Relaxed structures: InGaSb2

Biaxial strain was applied to InGaSb2 in the (0001) plane. Positive strain is tensile. Indices refer to the conventional cell of the ordered crystal (R3m). On the cubic axes of the simpler crystal in which Ga and In aren't told apart, (0001) is of the type {111}. The atoms and the rest of the lattice relaxed, so that the only stress is the imposed one.

InGaSb2 (R3m), -0.8% biaxial strain in the (0001) plane, relaxed in PBE (GPAW):
{"group": "R3m", "cell": {"a": 4.498, "c": 22.335}, "sites": [["Ga", "3a", 0, 0, 0.5001], ["In", "3a", 0, 0, 0.0009], ["Sb", "3a", 0, 0, 0.1287], ["Sb", "3a", 0, 0, 0.6203]]}

InGaSb2 (R3m), -1.6% biaxial strain in the (0001) plane, relaxed in PBE (GPAW):
{"group": "R3m", "cell": {"a": 4.462, "c": 22.428}, "sites": [["Ga", "3a", 0, 0, 0.5003], ["In", "3a", 0, 0, 0.0013], ["Sb", "3a", 0, 0, 0.1285], ["Sb", "3a", 0, 0, 0.6199]]}

InGaSb2 (R3m), -2.4% biaxial strain in the (0001) plane, other dimensions held, relaxed in PBE (GPAW):
{"group": "R3m", "cell": {"a": 4.425, "c": 22.244}, "sites": [["Ga", "3a", 0, 0, 0.5002], ["In", "3a", 0, 0, 0.0015], ["Sb", "3a", 0, 0, 0.1285], ["Sb", "3a", 0, 0, 0.6198]]}
